Relaxed structures: Al2TiO5

Biaxial strain was applied to Al2TiO5 in the (010) plane. Positive strain is tensile. The atoms and the rest of the lattice relaxed, so that the only stress is the imposed one.

Al2TiO5 (Pnnm), +1% biaxial strain in the (010) plane, relaxed in HSE06 (VASP):
{"group": "Pnnm", "cell": {"a": 7.912, "b": 8.136, "c": 5.87}, "sites": [["Al", "4e", 0, 0, 0.2483], ["Al", "4g", 0.1309, 0.3648, 0], ["O", "4g", 0.0609, 0.1411, 0], ["O", "4g", 0.0692, 0.1374, 0.5], ["O", "4g", 0.097, 0.5959, 0], ["O", "8h", 0.2254, 0.8826, 0.2608], ["Ti", "4g", 0.241, 0.7627, 0]]}

Al2TiO5 (Pnnm), +1% biaxial strain in the (010) plane, relaxed in PBEsol (VASP):
{"group": "Pnnm", "cell": {"a": 7.911, "b": 8.144, "c": 5.895}, "sites": [["Al", "4e", 0, 0, 0.2482], ["Al", "4g", 0.1312, 0.3643, 0], ["O", "4g", 0.0613, 0.1413, 0], ["O", "4g", 0.0685, 0.1386, 0.5], ["O", "4g", 0.0978, 0.5954, 0], ["O", "8h", 0.2237, 0.8837, 0.2615], ["Ti", "4g", 0.2413, 0.764, 0]]}

Al2TiO5 (Pnnm), +1% biaxial strain in the (010) plane, relaxed in r2SCAN (VASP):
{"group": "Pnnm", "cell": {"a": 7.905, "b": 8.14, "c": 5.881}, "sites": [["Al", "4e", 0, 0, 0.2484], ["Al", "4g", 0.1309, 0.3647, 0], ["O", "4g", 0.0615, 0.1412, 0], ["O", "4g", 0.068, 0.138, 0.5], ["O", "4g", 0.0972, 0.5956, 0], ["O", "8h", 0.2245, 0.8841, 0.262], ["Ti", "4g", 0.2414, 0.7639, 0]]}

Al2TiO5 (Pnnm), +2% biaxial strain in the (010) plane, relaxed in HSE06 (VASP):
{"group": "Pnnm", "cell": {"a": 7.99, "b": 8.071, "c": 5.928}, "sites": [["Al", "4e", 0, 0, 0.2485], ["Al", "4g", 0.1318, 0.3646, 0], ["O", "4g", 0.0614, 0.1406, 0], ["O", "4g", 0.0701, 0.1376, 0.5], ["O", "4g", 0.0968, 0.596, 0], ["O", "8h", 0.2248, 0.8814, 0.2614], ["Ti", "4g", 0.2411, 0.7629, 0]]}

Al2TiO5 (Pnnm), +2% biaxial strain in the (010) plane, relaxed in PBEsol (VASP):
{"group": "Pnnm", "cell": {"a": 7.989, "b": 8.077, "c": 5.953}, "sites": [["Al", "4e", 0, 0, 0.2483], ["Al", "4g", 0.1323, 0.3642, 0], ["O", "4g", 0.0619, 0.1408, 0], ["O", "4g", 0.0695, 0.1388, 0.5], ["O", "4g", 0.0974, 0.5956, 0], ["O", "8h", 0.223, 0.8825, 0.2621], ["Ti", "4g", 0.2412, 0.7645, 0]]}

Al2TiO5 (Pnnm), +2% biaxial strain in the (010) plane, relaxed in r2SCAN (VASP):
{"group": "Pnnm", "cell": {"a": 7.984, "b": 8.074, "c": 5.94}, "sites": [["Al", "4e", 0, 0, 0.2486], ["Al", "4g", 0.1319, 0.3645, 0], ["O", "4g", 0.0619, 0.1407, 0], ["O", "4g", 0.0689, 0.1383, 0.5], ["O", "4g", 0.0968, 0.5958, 0], ["O", "8h", 0.2238, 0.883, 0.2627], ["Ti", "4g", 0.2413, 0.7643, 0]]}

Al2TiO5 (Pnnm), +3% biaxial strain in the (010) plane, relaxed in HSE06 (VASP):
{"group": "Pnnm", "cell": {"a": 8.007, "b": 8.069, "c": 5.986}, "sites": [["Al", "4e", 0, 0, 0.2486], ["Al", "4g", 0.1356, 0.6329, 0.5], ["O", "4g", 0.0961, 0.4034, 0.5], ["O", "4g", 0.1379, 0.0709, 0.5], ["O", "4g", 0.1401, 0.0622, 0], ["O", "8h", 0.1197, 0.7759, 0.2617], ["Ti", "4g", 0.2368, 0.7589, 0]]}

Al2TiO5 (Pnnm), +3% biaxial strain in the (010) plane, relaxed in PBEsol (VASP):
{"group": "Pnnm", "cell": {"a": 8.01, "b": 8.067, "c": 6.011}, "sites": [["Al", "4e", 0, 0, 0.2484], ["Al", "4g", 0.1359, 0.6336, 0.5], ["O", "4g", 0.0959, 0.4029, 0.5], ["O", "4g", 0.1392, 0.0704, 0.5], ["O", "4g", 0.1402, 0.0627, 0], ["O", "8h", 0.1185, 0.7779, 0.2626], ["Ti", "4g", 0.2351, 0.7588, 0]]}

Al2TiO5 (Pnnm), +3% biaxial strain in the (010) plane, relaxed in r2SCAN (VASP):
{"group": "Pnnm", "cell": {"a": 8.008, "b": 8.062, "c": 5.998}, "sites": [["Al", "4e", 0, 0, 0.2487], ["Al", "4g", 0.1356, 0.633, 0.5], ["O", "4g", 0.096, 0.4034, 0.5], ["O", "4g", 0.1387, 0.0697, 0.5], ["O", "4g", 0.1402, 0.0627, 0], ["O", "8h", 0.1181, 0.777, 0.2632], ["Ti", "4g", 0.2353, 0.7586, 0]]}

Al2TiO5 (Pnnm), +3% biaxial strain in the (010) plane, other dimensions held, relaxed in HSE06 (VASP):
{"group": "Pnnm", "cell": {"a": 8.069, "b": 8.201, "c": 5.986}, "sites": [["Al", "4e", 0, 0, 0.2479], ["Al", "4g", 0.1312, 0.3647, 0], ["O", "4g", 0.0583, 0.1406, 0], ["O", "4g", 0.0733, 0.1336, 0.5], ["O", "4g", 0.0962, 0.5955, 0], ["O", "8h", 0.2268, 0.8781, 0.2605], ["Ti", "4g", 0.2401, 0.7604, 0]]}

Al2TiO5 (Pnnm), +3% biaxial strain in the (010) plane, other dimensions held, relaxed in PBEsol (VASP):
{"group": "Pnnm", "cell": {"a": 8.067, "b": 8.209, "c": 6.011}, "sites": [["Al", "4e", 0, 0, 0.2478], ["Al", "4g", 0.132, 0.3644, 0], ["O", "4g", 0.0586, 0.1411, 0], ["O", "4g", 0.073, 0.1349, 0.5], ["O", "4g", 0.0967, 0.595, 0], ["O", "8h", 0.2245, 0.8793, 0.2612], ["Ti", "4g", 0.2399, 0.7619, 0]]}

Al2TiO5 (Pnnm), +3% biaxial strain in the (010) plane, other dimensions held, relaxed in r2SCAN (VASP):
{"group": "Pnnm", "cell": {"a": 8.062, "b": 8.206, "c": 5.998}, "sites": [["Al", "4e", 0, 0, 0.2481], ["Al", "4g", 0.1314, 0.3647, 0], ["O", "4g", 0.0587, 0.1408, 0], ["O", "4g", 0.0721, 0.1345, 0.5], ["O", "4g", 0.0962, 0.5952, 0], ["O", "8h", 0.2256, 0.8798, 0.2618], ["Ti", "4g", 0.2402, 0.7618, 0]]}
